Computed properties of Nb5WC3N3 (P3m1)

Nb5WC3N3 was built from Nb5MoC3N3 (P3m1; itself made from NbN by substitution) by replacing Mo by W.

How was it computed?
We optimised the atoms and lattice with plane-wave r2SCAN in our DFT code, keeping the symmetry. For comparison we relaxed it with the hybrid HSE06 (our DFT code).

Computing times, on virtual CPUs of a shared AMD EPYC server
Method | k-points | One run
r2SCAN (our DFT code) | 13×13×2 | 67 s on 1 CPU
MS0 (VASP) | 13×13×2 | not given
TPSS (VASP) | 13×13×2 | not given
HSE06 (our DFT code) | 12×12×2 | 52 s on 6 CPUs
One run is the wall time to compute the 12-atom cell from scratch, at fixed geometry with those k-points, plus any analysis of its bands, orbitals and charges, which differs between methods.

The formation energy's elemental references include diamond-cubic C. The resistivity is only the part that phonons cause in a perfect, ordered crystal, by the Boltzmann equation with harmonic phonons and no thermal expansion. In tests, half of 74 compounds measured 1.1 to 2 times r2SCAN's value, or 1.2 to 2.1 times PBEsol's, in part from their defects. A quarter measured more, carbides often several times as much, and a few about a third less than was computed. Spin-orbit coupling is left out, and can matter with W: in tests with Ta, W, Re, Ir and Pt, leaving it out put the resistivity 4 to 36% low. The mean over directions is the inverse of the mean conductivity, and is near a polycrystal's value. HSE06 tends to make a metal's bands too wide and its moments too large, so a GGA is often nearer to measurement.

What does the calculation predict?
Method | Formation energy (eV/atom) | Volume per atom (Å³) | Resistivity from phonons at 300 K (mean over directions), in μΩ cm
r2SCAN | −0.843 | 10.76 | 32.0
HSE06 | −0.808 | 10.56 | n/a

It has no band gap in r2SCAN, and the states at the Fermi level are mainly Nb d. It has none in HSE06 either. PBEsol in our DFT code disagrees on the resistivity from phonons at 300 K (mean over directions), giving 23.4 μΩ cm.

What is known of its stability?
At 0 K, r2SCAN finds no imaginary vibration in a supercell of 600 atoms.

Where are the atoms?
The crystal is trigonal (P3m1). Its primitive cell in POSCAR format:
Nb5WC3N3
1.0
3.0008 0 0
-1.5004 2.5988 0
0 0 16.5551
C N Nb W
3 3 5 1
Direct
0 0 0.1669
0 0 0.4961
0 0 0.8332
0 0 0.9999
0 0 0.3376
0 0 0.6665
0.6667 0.3333 0.2468
0.3333 0.6667 0.0848
0.6667 0.3333 0.5835
0.6667 0.3333 0.9147
0.3333 0.6667 0.7518
0.3333 0.6667 0.4182